Relaxed structures: Mg2AgAlTe4

Biaxial strain was applied to Mg2AgAlTe4 in the (100) plane. Positive strain is tensile. Indices refer to the conventional cell of the ordered crystal (I-42m). On the tetragonal axes of the simpler crystal in which Al and Ag aren't told apart, (100) is of the type {110}. The atoms and the rest of the lattice relaxed, so that the only stress is the imposed one.

Mg2AgAlTe4 (I-42m), relaxed in HSE06 (VASP):
{"group": "I-42m", "cell": {"a": 6.431, "c": 12.472}, "sites": [["Ag", "2a", 0, 0, 0], ["Al", "2b", 0, 0, 0.5], ["Mg", "4d", 0, 0.5, 0.25], ["Te", "8i", 0.2365, 0.2365, 0.6208]]}

Mg2AgAlTe4 (I-42m), relaxed in BEEF-vdW (VASP):
{"group": "I-42m", "cell": {"a": 6.529, "c": 12.588}, "sites": [["Ag", "2a", 0, 0, 0], ["Al", "2b", 0, 0, 0.5], ["Mg", "4d", 0, 0.5, 0.25], ["Te", "8i", 0.2359, 0.2359, 0.6215]]}

Mg2AgAlTe4 (I-42m), relaxed in r2SCAN+rVV10 (VASP):
{"group": "I-42m", "cell": {"a": 6.401, "c": 12.427}, "sites": [["Ag", "2a", 0, 0, 0], ["Al", "2b", 0, 0, 0.5], ["Mg", "4d", 0, 0.5, 0.25], ["Te", "8i", 0.2379, 0.2379, 0.6207]]}

Mg2AgAlTe4 (I-42m), -0.5% biaxial strain in the (100) plane, relaxed in HSE06 (VASP):
{"group": "I222", "cell": {"a": 6.399, "b": 6.473, "c": 12.41}, "sites": [["Ag", "2a", 0, 0, 0], ["Al", "2c", 0, 0, 0.5], ["Mg", "4j", 0, 0.5, 0.2506], ["Te", "8k", 0.237, 0.2362, 0.3792]]}

Mg2AgAlTe4 (I-42m), -0.5% biaxial strain in the (100) plane, relaxed in PBEsol (VASP):
{"group": "I222", "cell": {"a": 6.334, "b": 6.409, "c": 12.423}, "sites": [["Ag", "2a", 0, 0, 0], ["Al", "2c", 0, 0, 0.5], ["Mg", "4j", 0, 0.5, 0.2506], ["Te", "8k", 0.241, 0.2401, 0.3805]]}

Mg2AgAlTe4 (I-42m), -0.5% biaxial strain in the (100) plane, relaxed in r2SCAN (VASP):
{"group": "I222", "cell": {"a": 6.395, "b": 6.468, "c": 12.41}, "sites": [["Ag", "2a", 0, 0, 0], ["Al", "2c", 0, 0, 0.5], ["Mg", "4j", 0, 0.5, 0.2505], ["Te", "8k", 0.2378, 0.237, 0.3792]]}

Mg2AgAlTe4 (I-42m), -0.5% biaxial strain in the (100) plane, relaxed in BEEF-vdW (VASP):
{"group": "I222", "cell": {"a": 6.496, "b": 6.569, "c": 12.525}, "sites": [["Ag", "2a", 0, 0, 0], ["Al", "2c", 0, 0, 0.5], ["Mg", "4j", 0, 0.5, 0.2506], ["Te", "8k", 0.2363, 0.2355, 0.3785]]}

Mg2AgAlTe4 (I-42m), -0.5% biaxial strain in the (100) plane, relaxed in r2SCAN+rVV10 (VASP):
{"group": "I222", "cell": {"a": 6.369, "b": 6.444, "c": 12.363}, "sites": [["Ag", "2a", 0, 0, 0], ["Al", "2c", 0, 0, 0.5], ["Mg", "4j", 0, 0.5, 0.2505], ["Te", "8k", 0.2383, 0.2375, 0.3793]]}

Mg2AgAlTe4 (I-42m), -1% biaxial strain in the (100) plane, relaxed in HSE06 (VASP):
{"group": "I222", "cell": {"a": 6.367, "b": 6.513, "c": 12.347}, "sites": [["Ag", "2a", 0, 0, 0], ["Al", "2c", 0, 0, 0.5], ["Mg", "4j", 0, 0.5, 0.2511], ["Te", "8k", 0.2374, 0.2358, 0.3791]]}

Mg2AgAlTe4 (I-42m), -1% biaxial strain in the (100) plane, relaxed in PBEsol (VASP):
{"group": "I222", "cell": {"a": 6.303, "b": 6.452, "c": 12.36}, "sites": [["Ag", "2a", 0, 0, 0], ["Al", "2c", 0, 0, 0.5], ["Mg", "4j", 0, 0.5, 0.2512], ["Te", "8k", 0.2415, 0.2397, 0.3804]]}

Mg2AgAlTe4 (I-42m), -1% biaxial strain in the (100) plane, relaxed in r2SCAN (VASP):
{"group": "I222", "cell": {"a": 6.363, "b": 6.51, "c": 12.347}, "sites": [["Ag", "2a", 0, 0, 0], ["Al", "2c", 0, 0, 0.5], ["Mg", "4j", 0, 0.5, 0.2511], ["Te", "8k", 0.2382, 0.2366, 0.3792]]}

Mg2AgAlTe4 (I-42m), -1% biaxial strain in the (100) plane, relaxed in BEEF-vdW (VASP):
{"group": "I222", "cell": {"a": 6.464, "b": 6.61, "c": 12.462}, "sites": [["Ag", "2a", 0, 0, 0], ["Al", "2c", 0, 0, 0.5], ["Mg", "4j", 0, 0.5, 0.2512], ["Te", "8k", 0.2368, 0.2351, 0.3784]]}

Mg2AgAlTe4 (I-42m), -1% biaxial strain in the (100) plane, relaxed in r2SCAN+rVV10 (VASP):
{"group": "I222", "cell": {"a": 6.337, "b": 6.486, "c": 12.301}, "sites": [["Ag", "2a", 0, 0, 0], ["Al", "2c", 0, 0, 0.5], ["Mg", "4j", 0, 0.5, 0.2512], ["Te", "8k", 0.2387, 0.2371, 0.3792]]}

Mg2AgAlTe4 (I-42m), -1.5% biaxial strain in the (100) plane, relaxed in HSE06 (VASP):
{"group": "I222", "cell": {"a": 6.335, "b": 6.554, "c": 12.285}, "sites": [["Ag", "2a", 0, 0, 0], ["Al", "2c", 0, 0, 0.5], ["Mg", "4j", 0, 0.5, 0.2518], ["Te", "8k", 0.2379, 0.2354, 0.379]]}

Mg2AgAlTe4 (I-42m), -1.5% biaxial strain in the (100) plane, relaxed in PBEsol (VASP):
{"group": "I222", "cell": {"a": 6.271, "b": 6.494, "c": 12.298}, "sites": [["Ag", "2a", 0, 0, 0], ["Al", "2c", 0, 0, 0.5], ["Mg", "4j", 0, 0.5, 0.2519], ["Te", "8k", 0.2419, 0.2392, 0.3803]]}

Mg2AgAlTe4 (I-42m), -1.5% biaxial strain in the (100) plane, relaxed in r2SCAN (VASP):
{"group": "I222", "cell": {"a": 6.331, "b": 6.55, "c": 12.285}, "sites": [["Ag", "2a", 0, 0, 0], ["Al", "2c", 0, 0, 0.5], ["Mg", "4j", 0, 0.5, 0.2518], ["Te", "8k", 0.2387, 0.2362, 0.3791]]}

Mg2AgAlTe4 (I-42m), -1.5% biaxial strain in the (100) plane, relaxed in BEEF-vdW (VASP):
{"group": "I222", "cell": {"a": 6.431, "b": 6.65, "c": 12.399}, "sites": [["Ag", "2a", 0, 0, 0], ["Al", "2c", 0, 0, 0.5], ["Mg", "4j", 0, 0.5, 0.2519], ["Te", "8k", 0.2372, 0.2347, 0.3784]]}

Mg2AgAlTe4 (I-42m), -1.5% biaxial strain in the (100) plane, relaxed in r2SCAN+rVV10 (VASP):
{"group": "I222", "cell": {"a": 6.305, "b": 6.528, "c": 12.239}, "sites": [["Ag", "2a", 0, 0, 0], ["Al", "2c", 0, 0, 0.5], ["Mg", "4j", 0, 0.5, 0.2519], ["Te", "8k", 0.2392, 0.2366, 0.3791]]}

Mg2AgAlTe4 (I-42m), -1.5% biaxial strain in the (100) plane, other dimensions held, relaxed in HSE06 (VASP):
{"group": "I222", "cell": {"a": 6.335, "b": 6.431, "c": 12.285}, "sites": [["Ag", "2a", 0, 0, 0], ["Al", "2c", 0, 0, 0.5], ["Mg", "4j", 0, 0.5, 0.2508], ["Te", "8k", 0.2378, 0.2366, 0.379]]}

Mg2AgAlTe4 (I-42m), -1.5% biaxial strain in the (100) plane, other dimensions held, relaxed in PBEsol (VASP):
{"group": "I222", "cell": {"a": 6.271, "b": 6.366, "c": 12.298}, "sites": [["Ag", "2a", 0, 0, 0], ["Al", "2c", 0, 0, 0.5], ["Mg", "4j", 0, 0.5, 0.2509], ["Te", "8k", 0.2415, 0.2402, 0.3802]]}

Mg2AgAlTe4 (I-42m), -1.5% biaxial strain in the (100) plane, other dimensions held, relaxed in r2SCAN (VASP):
{"group": "I222", "cell": {"a": 6.331, "b": 6.427, "c": 12.285}, "sites": [["Ag", "2a", 0, 0, 0], ["Al", "2c", 0, 0, 0.5], ["Mg", "4j", 0, 0.5, 0.2508], ["Te", "8k", 0.2385, 0.2373, 0.379]]}

Mg2AgAlTe4 (I-42m), -1.5% biaxial strain in the (100) plane, other dimensions held, relaxed in BEEF-vdW (VASP):
{"group": "I222", "cell": {"a": 6.431, "b": 6.529, "c": 12.399}, "sites": [["Ag", "2a", 0, 0, 0], ["Al", "2c", 0, 0, 0.5], ["Mg", "4j", 0, 0.5, 0.251], ["Te", "8k", 0.2372, 0.2359, 0.3783]]}

Mg2AgAlTe4 (I-42m), -1.5% biaxial strain in the (100) plane, other dimensions held, relaxed in r2SCAN+rVV10 (VASP):
{"group": "I222", "cell": {"a": 6.305, "b": 6.401, "c": 12.239}, "sites": [["Ag", "2a", 0, 0, 0], ["Al", "2c", 0, 0, 0.5], ["Mg", "4j", 0, 0.5, 0.2508], ["Te", "8k", 0.239, 0.2378, 0.379]]}
